Orthorhombic Tl2Te5 from first principles

This crystal was derived from In2Te5 (Cc) by replacing In by Tl.

VASP relaxed the cell in r2SCAN+rVV10, with PBE PAW potentials (Te, Tl_d), a 450 eV cutoff, Gaussian smearing of 0.1 eV. That geometry also served for the hybrid HSE06 (VASP) and MGGAC (VASP). A copy was also relaxed with rev-vdW-DF2 (VASP).

Computing times, on virtual CPUs of a shared Intel Xeon server
Method | k-points | One run
r2SCAN+rVV10 (VASP) | 7×7×3 | 2.7 min on 16 CPUs
rev-vdW-DF2 (VASP) | 7×7×3 | 3.4 min on 8 CPUs
MGGAC (VASP) | 7×7×3 | 3.3 min on 6 CPUs
HSE06 (VASP) | 4×4×2 | 32 min on 16 CPUs
One run is the wall time to compute the 14-atom cell from scratch, at fixed geometry with those k-points, plus any analysis of its bands, orbitals and charges, which differs between methods.

An atom moved by 1.3 Å as the cell relaxed, so its bonds may not be those that it was built with. Spin-orbit coupling is left out of the properties listed below, though the crystal holds Te and Tl. MGGAC is a meta-GGA whose exchange comes from a model hole and depends on the kinetic energy density alone. The density of states is a broadened average over interpolated bands, and can be 20% or more from the value at the Fermi level itself.

The crystal is orthorhombic (Cmc21). Its primitive cell in POSCAR format:
Tl2Te5
1.0
-4.4699 0 -0.0223
-2.235 8.3764 -0.0112
0.0663 0 -13.2781
Tl Te
4 10
Direct
0.9763 0.0463 0.9695
0.0226 0.9537 0.4695
0.6389 0.7211 0.8306
0.36 0.2789 0.3306
0.9356 0.1277 0.2244
0.0633 0.8723 0.7244
0.6952 0.6086 0.4541
0.3038 0.3914 0.9541
0.2298 0.5393 0.6083
0.7691 0.4607 0.1083
0.1893 0.6202 0.2959
0.8096 0.3798 0.7959
0.3957 0.2075 0.5426
0.6032 0.7925 0.0426

Property | Method and value
Band gap (eV) | r2SCAN+rVV10 gives 0.09, HSE06 gives 0.30, rev-vdW-DF2 gives 0.00, MGGAC gives 0.43
Formation energy (eV/atom) | r2SCAN+rVV10 gives −0.084, rev-vdW-DF2 gives −0.038
Volume per atom (Å³) | r2SCAN+rVV10 gives 35.51, rev-vdW-DF2 gives 35.14
Density of states within 0.4 eV of E_F (states/eV per atom) | rev-vdW-DF2 gives 0.28